Relaxed structures: Pb2ZrSnO6

In Pb2ZrSnO6, every Pb atom was replaced by Ca, Sr or Ba. Each began in the structure of Pb2ZrSnO6, and the atoms and the lattice relaxed within its symmetry.

Pb2ZrSnO6 (Pmm2), unstable to distortion according to a learned potential, relaxed in PBEsol:
{"group": "Pmm2", "cell": {"a": 4.123, "b": 5.795, "c": 5.9}, "sites": [["O", "1a", 0, 0, 0.5511], ["O", "1b", 0, 0.5, 0.058], ["O", "2h", 0.5, 0.2362, 0.7929], ["O", "2h", 0.5, 0.2655, 0.2883], ["Pb", "1a", 0, 0, 0.9565], ["Pb", "1b", 0, 0.5, 0.4589], ["Sn", "1d", 0.5, 0.5, 0.0158], ["Zr", "1c", 0.5, 0, 0.5113]]}

Ca2ZrSnO6 (Pmm2), unstable to distortion according to a learned potential, relaxed in PBEsol:
{"group": "Pmm2", "cell": {"a": 4.062, "b": 5.682, "c": 5.904}, "sites": [["Ca", "1a", 0, 0, 0.9409], ["Ca", "1b", 0, 0.5, 0.4425], ["O", "1a", 0, 0, 0.5517], ["O", "1b", 0, 0.5, 0.0532], ["O", "2h", 0.5, 0.2321, 0.7999], ["O", "2h", 0.5, 0.2689, 0.2953], ["Sn", "1d", 0.5, 0.5, 0.0196], ["Zr", "1c", 0.5, 0, 0.5159]]}

Sr2ZrSnO6 (Pmm2), unstable to distortion according to a learned potential, relaxed in PBEsol:
{"group": "Pmm2", "cell": {"a": 4.113, "b": 5.775, "c": 5.776}, "sites": [["O", "1a", 0, 0, 0.5258], ["O", "1b", 0, 0.5, 0.0213], ["O", "2h", 0.5, 0.251, 0.7735], ["O", "2h", 0.5, 0.2519, 0.2706], ["Sn", "1d", 0.5, 0.5, 0.0214], ["Sr", "1a", 0, 0, 0.0159], ["Sr", "1b", 0, 0.5, 0.5209], ["Zr", "1c", 0.5, 0, 0.5205]]}

Ca2ZrSnO6 (Pmm2), held on the lattice of Pb2ZrSnO6, relaxed in PBEsol:
{"group": "Pmm2", "cell": {"a": 4.123, "b": 5.795, "c": 5.9}, "sites": [["Ca", "1a", 0, 0, 0.9383], ["Ca", "1b", 0, 0.5, 0.439], ["O", "1a", 0, 0, 0.5492], ["O", "1b", 0, 0.5, 0.0518], ["O", "2h", 0.5, 0.2306, 0.8024], ["O", "2h", 0.5, 0.2697, 0.2977], ["Sn", "1d", 0.5, 0.5, 0.0196], ["Zr", "1c", 0.5, 0, 0.516]]}
